Relaxed structures: Pb4Ge7C5

Hydrostatic pressure was applied to Pb4Ge7C5. The atoms and the lattice relaxed at each pressure.

Pb4Ge7C5 (Pm), at 5 GPa, relaxed in r2SCAN (VASP):
{"group": "Pm", "cell": {"a": 5.364, "b": 3.159, "c": 17.212, "beta": 91.08}, "sites": [["C", "1a", 0.2913, 0, 0.1722], ["C", "1a", 0.346, 0, 0.8027], ["C", "1a", 0.6304, 0, 0.7957], ["C", "1a", 0.7647, 0, 0.7251], ["C", "1b", 0.2049, 0.5, 0.6472], ["Ge", "1a", 0.1314, 0, 0.7075], ["Ge", "1a", 0.2611, 0, 0.2846], ["Ge", "1a", 0.661, 0, 0.1593], ["Ge", "1a", 0.8035, 0, 0.301], ["Ge", "1b", 0.1399, 0.5, 0.1168], ["Ge", "1b", 0.2367, 0.5, 0.8656], ["Ge", "1b", 0.784, 0.5, 0.8615], ["Pb", "1b", 0.0516, 0.5, 0.5196], ["Pb", "1b", 0.5349, 0.5, 0.9998], ["Pb", "1b", 0.5385, 0.5, 0.4113], ["Pb", "1b", 0.6202, 0.5, 0.63]]}

Pb4Ge7C5 (Pm), at 5 GPa, relaxed in PBEsol (VASP):
{"group": "Pm", "cell": {"a": 5.374, "b": 3.146, "c": 16.84, "beta": 92.89}, "sites": [["C", "1a", 0.2499, 0, 0.7231], ["C", "1a", 0.4023, 0, 0.795], ["C", "1a", 0.6644, 0, 0.1833], ["C", "1a", 0.6854, 0, 0.8024], ["C", "1b", 0.7902, 0.5, 0.6438], ["Ge", "1a", 0.1661, 0, 0.2866], ["Ge", "1a", 0.3063, 0, 0.1406], ["Ge", "1a", 0.7091, 0, 0.2997], ["Ge", "1a", 0.8807, 0, 0.7047], ["Ge", "1b", 0.263, 0.5, 0.861], ["Ge", "1b", 0.8143, 0.5, 0.8652], ["Ge", "1b", 0.8436, 0.5, 0.1418], ["Pb", "1b", 0.3714, 0.5, 0.6259], ["Pb", "1b", 0.3986, 0.5, 0.4135], ["Pb", "1b", 0.5447, 0.5, 0.0004], ["Pb", "1b", 0.9099, 0.5, 0.5129]]}

Pb4Ge7C5 (Pm), at 10 GPa, relaxed in r2SCAN (VASP):
{"group": "Pm", "cell": {"a": 5.308, "b": 3.109, "c": 16.71, "beta": 91.49}, "sites": [["C", "1a", 0.2799, 0, 0.1713], ["C", "1a", 0.3507, 0, 0.8039], ["C", "1a", 0.6363, 0, 0.797], ["C", "1a", 0.7694, 0, 0.7243], ["C", "1b", 0.2086, 0.5, 0.6441], ["Ge", "1a", 0.1358, 0, 0.7064], ["Ge", "1a", 0.2552, 0, 0.2862], ["Ge", "1a", 0.6513, 0, 0.1588], ["Ge", "1a", 0.7992, 0, 0.3021], ["Ge", "1b", 0.1236, 0.5, 0.114], ["Ge", "1b", 0.2413, 0.5, 0.8683], ["Ge", "1b", 0.7913, 0.5, 0.8641], ["Pb", "1b", 0.0521, 0.5, 0.5142], ["Pb", "1b", 0.5351, 0.5, 0.4144], ["Pb", "1b", 0.5464, 0.5, 0.0039], ["Pb", "1b", 0.6238, 0.5, 0.627]]}

Pb4Ge7C5 (Pm), at 10 GPa, relaxed in PBEsol (VASP):
{"group": "Pm", "cell": {"a": 5.296, "b": 3.093, "c": 16.505, "beta": 90.43}, "sites": [["C", "1a", 0.2359, 0, 0.7232], ["C", "1a", 0.3785, 0, 0.7965], ["C", "1a", 0.6632, 0, 0.8033], ["C", "1a", 0.7046, 0, 0.1772], ["C", "1b", 0.7866, 0.5, 0.6419], ["Ge", "1a", 0.1879, 0, 0.2951], ["Ge", "1a", 0.3355, 0, 0.15], ["Ge", "1a", 0.7251, 0, 0.2942], ["Ge", "1a", 0.8689, 0, 0.7046], ["Ge", "1b", 0.2326, 0.5, 0.8644], ["Ge", "1b", 0.7848, 0.5, 0.8671], ["Ge", "1b", 0.8767, 0.5, 0.1262], ["Pb", "1b", 0.3687, 0.5, 0.6248], ["Pb", "1b", 0.4266, 0.5, 0.4183], ["Pb", "1b", 0.5013, 0.5, 0.0031], ["Pb", "1b", 0.9229, 0.5, 0.5104]]}
